Sr2CdGaBi4 (I-4m2)

Sr2CdGaBi4 was built from Sr2CdInBi4 (I-4m2; itself made from SrCdBi2 by substitution) by replacing In by Ga.

The geometry is from PBE (Quantum ESPRESSO, 100 Ry cutoff) under symmetry constraints. Values from the machine-learned potential PET-OMAD-S and LDA (VASP) follow a separate relaxation.

Computing times, on virtual CPUs of a shared server
Method | k-points | One run
PBE (Quantum ESPRESSO) | 7×7×7 | 3.3 min on 16 CPUs
LDA (VASP) | 7×7×7 | not given
LAK (VASP) | 7×7×7 | not given
PET-OMAD-S | n/a | under 1 s on 1 CPU
One run is the wall time to compute the 8-atom cell from scratch, at fixed geometry with those k-points, plus any analysis of its bands, orbitals and charges, which differs between methods.

The density of states is a broadened average over interpolated bands, and can be 20% or more from the value at the Fermi level itself.

data_Sr2CdGaBi4
_symmetry_space_group_name_H-M 'I-4m2'
_symmetry_Int_Tables_number 119
_cell_length_a 4.837
_cell_length_b 4.837
_cell_length_c 21.362
_cell_angle_alpha 90
_cell_angle_beta 90
_cell_angle_gamma 90
loop_
_atom_site_label
_atom_site_fract_x
_atom_site_fract_y
_atom_site_fract_z
Sr1 0 0 0.1204
Cd1 0 0.5 0.25
Ga1 0.5 0 0.25
Bi1 0 0 0.3393
Bi2 0.5 0 0.0017

At 0 K, PET-OMAD-S finds a vibration that is very soft or unstable.

Property | PBE | PET-OMAD-S | LDA
Formation energy (eV/atom) | −0.437 | −0.465 | −0.477
Volume per atom (Å³) | 31.23 | 29.05 | 28.33
Bulk modulus (GPa) | n/a | 36 | n/a
Density of states at E_F (states/eV per atom) | 0.30 | n/a | 0.29

It has no band gap in PBE, and the states at the Fermi level are mainly Bi p.